Relaxed structures: ZrHf3C3Sn

In ZrHf3C3Sn at 6 GPa, every Zr atom was replaced by Ta, Pt or Pb. Each began in the structure of ZrHf3C3Sn, and the atoms and the lattice relaxed at 6 GPa within its symmetry.

TaHf3C3Sn (P3m1), at 6 GPa, relaxed in PBEsol (GPAW):
{"group": "P3m1", "cell": {"a": 3.619, "c": 11.179}, "sites": [["C", "1a", 0, 0, 0.7025], ["C", "1c", "2/3", "1/3", 0.0174], ["C", "1c", "2/3", "1/3", 0.4976], ["Hf", "1a", 0, 0, 0.4928], ["Hf", "1a", 0, 0, 0.9056], ["Hf", "1c", "2/3", "1/3", 0.6924], ["Sn", "1c", "2/3", "1/3", 0.301], ["Ta", "1a", 0, 0, 0.1407]]}

PtHf3C3Sn (P3m1), at 6 GPa, relaxed in PBEsol (GPAW):
{"group": "P3m1", "cell": {"a": 3.732, "c": 11.041}, "sites": [["C", "1a", 0, 0, 0.7048], ["C", "1c", "2/3", "1/3", 0.499], ["C", "1c", "2/3", "1/3", 0.9073], ["Hf", "1a", 0, 0, 0.5097], ["Hf", "1a", 0, 0, 0.9329], ["Hf", "1c", "2/3", "1/3", 0.7159], ["Pt", "1a", 0, 0, 0.1813], ["Sn", "1c", "2/3", "1/3", 0.2991]]}
